Relaxed structures: AuSnSb

In AuSnSb, every Sn atom was replaced by Cu, Ge or Pb. Each began in the structure of AuSnSb, and the atoms and the lattice relaxed within its symmetry.

AuSnSb (F-43m), relaxed in OFR2 (VASP):
{"group": "F-43m", "cell": {"a": 6.734}, "sites": [["Au", "4a", 0, 0, 0], ["Sb", "4d", 0.25, 0.25, 0.75], ["Sn", "4c", 0.25, 0.25, 0.25]]}

AuSnSb (F-43m), relaxed in MS2 (GPAW):
{"group": "F-43m", "cell": {"a": 6.711}, "sites": [["Au", "4a", 0, 0, 0], ["Sb", "4d", 0.25, 0.25, 0.75], ["Sn", "4c", 0.25, 0.25, 0.25]]}

AuSnSb (F-43m), relaxed in optB88-vdW (SIESTA):
{"group": "F-43m", "cell": {"a": 6.911}, "sites": [["Au", "4a", 0, 0, 0], ["Sb", "4d", 0.25, 0.25, 0.75], ["Sn", "4c", 0.25, 0.25, 0.25]]}

AuCuSb (F-43m), unstable to distortion according to a learned potential, relaxed in PBEsol (GPAW):
{"group": "F-43m", "cell": {"a": 6.227}, "sites": [["Au", "4a", 0, 0, 0], ["Cu", "4c", 0.25, 0.25, 0.25], ["Sb", "4d", 0.25, 0.25, 0.75]]}

AuCuSb (F-43m), unstable to distortion according to a learned potential, relaxed in LDA (Quantum ESPRESSO):
{"group": "F-43m", "cell": {"a": 6.162}, "sites": [["Au", "4a", 0, 0, 0], ["Cu", "4c", 0.25, 0.25, 0.25], ["Sb", "4d", 0.25, 0.25, 0.75]]}

AuCuSb (F-43m), unstable to distortion according to a learned potential, relaxed in OFR2 (VASP):
{"group": "F-43m", "cell": {"a": 6.224}, "sites": [["Au", "4a", 0, 0, 0], ["Cu", "4c", 0.25, 0.25, 0.25], ["Sb", "4d", 0.25, 0.25, 0.75]]}

AuCuSb (F-43m), unstable to distortion according to a learned potential, relaxed in MS2 (GPAW):
{"group": "F-43m", "cell": {"a": 6.209}, "sites": [["Au", "4a", 0, 0, 0], ["Cu", "4c", 0.25, 0.25, 0.25], ["Sb", "4d", 0.25, 0.25, 0.75]]}

AuCuSb (F-43m), unstable to distortion according to a learned potential, relaxed in HSE06 (VASP):
{"group": "F-43m", "cell": {"a": 6.265}, "sites": [["Au", "4a", 0, 0, 0], ["Cu", "4c", 0.25, 0.25, 0.25], ["Sb", "4d", 0.25, 0.25, 0.75]]}

AuCuSb (F-43m), unstable to distortion according to a learned potential, relaxed in optB88-vdW (SIESTA):
{"group": "F-43m", "cell": {"a": 6.386}, "sites": [["Au", "4a", 0, 0, 0], ["Cu", "4c", 0.25, 0.25, 0.25], ["Sb", "4d", 0.25, 0.25, 0.75]]}

AuGeSb (F-43m), relaxed in PBEsol (GPAW):
{"group": "F-43m", "cell": {"a": 6.502}, "sites": [["Au", "4a", 0, 0, 0], ["Ge", "4c", 0.25, 0.25, 0.25], ["Sb", "4d", 0.25, 0.25, 0.75]]}

AuGeSb (F-43m), relaxed in LDA (Quantum ESPRESSO):
{"group": "F-43m", "cell": {"a": 6.449}, "sites": [["Au", "4a", 0, 0, 0], ["Ge", "4c", 0.25, 0.25, 0.25], ["Sb", "4d", 0.25, 0.25, 0.75]]}

AuGeSb (F-43m), relaxed in OFR2 (VASP):
{"group": "F-43m", "cell": {"a": 6.503}, "sites": [["Au", "4a", 0, 0, 0], ["Ge", "4c", 0.25, 0.25, 0.25], ["Sb", "4d", 0.25, 0.25, 0.75]]}

AuGeSb (F-43m), relaxed in MS2 (GPAW):
{"group": "F-43m", "cell": {"a": 6.487}, "sites": [["Au", "4a", 0, 0, 0], ["Ge", "4c", 0.25, 0.25, 0.25], ["Sb", "4d", 0.25, 0.25, 0.75]]}

AuGeSb (F-43m), relaxed in HSE06 (VASP):
{"group": "F-43m", "cell": {"a": 6.549}, "sites": [["Au", "4a", 0, 0, 0], ["Ge", "4c", 0.25, 0.25, 0.25], ["Sb", "4d", 0.25, 0.25, 0.75]]}

AuGeSb (F-43m), relaxed in optB88-vdW (SIESTA):
{"group": "F-43m", "cell": {"a": 6.683}, "sites": [["Au", "4a", 0, 0, 0], ["Ge", "4c", 0.25, 0.25, 0.25], ["Sb", "4d", 0.25, 0.25, 0.75]]}

AuPbSb (F-43m), relaxed in PBEsol (GPAW):
{"group": "F-43m", "cell": {"a": 6.832}, "sites": [["Au", "4a", 0, 0, 0], ["Pb", "4c", 0.25, 0.25, 0.25], ["Sb", "4d", 0.25, 0.25, 0.75]]}

AuPbSb (F-43m), relaxed in LDA (Quantum ESPRESSO):
{"group": "F-43m", "cell": {"a": 6.769}, "sites": [["Au", "4a", 0, 0, 0], ["Pb", "4c", 0.25, 0.25, 0.25], ["Sb", "4d", 0.25, 0.25, 0.75]]}

AuPbSb (F-43m), relaxed in OFR2 (VASP):
{"group": "F-43m", "cell": {"a": 6.846}, "sites": [["Au", "4a", 0, 0, 0], ["Pb", "4c", 0.25, 0.25, 0.25], ["Sb", "4d", 0.25, 0.25, 0.75]]}

AuPbSb (F-43m), relaxed in MS2 (GPAW):
{"group": "F-43m", "cell": {"a": 6.815}, "sites": [["Au", "4a", 0, 0, 0], ["Pb", "4c", 0.25, 0.25, 0.25], ["Sb", "4d", 0.25, 0.25, 0.75]]}

AuPbSb (F-43m), relaxed in HSE06 (VASP):
{"group": "F-43m", "cell": {"a": 6.891}, "sites": [["Au", "4a", 0, 0, 0], ["Pb", "4c", 0.25, 0.25, 0.25], ["Sb", "4d", 0.25, 0.25, 0.75]]}

AuPbSb (F-43m), relaxed in optB88-vdW (SIESTA):
{"group": "F-43m", "cell": {"a": 7.019}, "sites": [["Au", "4a", 0, 0, 0], ["Pb", "4c", 0.25, 0.25, 0.25], ["Sb", "4d", 0.25, 0.25, 0.75]]}

AuPbSb (F-43m), held on the lattice of AuSnSb, relaxed in r2SCAN (VASP):
{"group": "F-43m", "cell": {"a": 6.787}, "sites": [["Au", "4a", 0, 0, 0], ["Pb", "4c", 0.25, 0.25, 0.25], ["Sb", "4d", 0.25, 0.25, 0.75]]}

AuPbSb (F-43m), held on the lattice of AuSnSb, relaxed in PBEsol (GPAW):
{"group": "F-43m", "cell": {"a": 6.725}, "sites": [["Au", "4a", 0, 0, 0], ["Pb", "4c", 0.25, 0.25, 0.25], ["Sb", "4d", 0.25, 0.25, 0.75]]}

AuPbSb (F-43m), held on the lattice of AuSnSb, relaxed in LDA (Quantum ESPRESSO):
{"group": "F-43m", "cell": {"a": 6.671}, "sites": [["Au", "4a", 0, 0, 0], ["Pb", "4c", 0.25, 0.25, 0.25], ["Sb", "4d", 0.25, 0.25, 0.75]]}

AuPbSb (F-43m), held on the lattice of AuSnSb, relaxed in OFR2 (VASP):
{"group": "F-43m", "cell": {"a": 6.734}, "sites": [["Au", "4a", 0, 0, 0], ["Pb", "4c", 0.25, 0.25, 0.25], ["Sb", "4d", 0.25, 0.25, 0.75]]}

AuPbSb (F-43m), held on the lattice of AuSnSb, relaxed in MS2 (GPAW):
{"group": "F-43m", "cell": {"a": 6.711}, "sites": [["Au", "4a", 0, 0, 0], ["Pb", "4c", 0.25, 0.25, 0.25], ["Sb", "4d", 0.25, 0.25, 0.75]]}

AuPbSb (F-43m), held on the lattice of AuSnSb, relaxed in HSE06 (VASP):
{"group": "F-43m", "cell": {"a": 6.778}, "sites": [["Au", "4a", 0, 0, 0], ["Pb", "4c", 0.25, 0.25, 0.25], ["Sb", "4d", 0.25, 0.25, 0.75]]}

AuPbSb (F-43m), held on the lattice of AuSnSb, relaxed in optB88-vdW (SIESTA):
{"group": "F-43m", "cell": {"a": 6.911}, "sites": [["Au", "4a", 0, 0, 0], ["Pb", "4c", 0.25, 0.25, 0.25], ["Sb", "4d", 0.25, 0.25, 0.75]]}
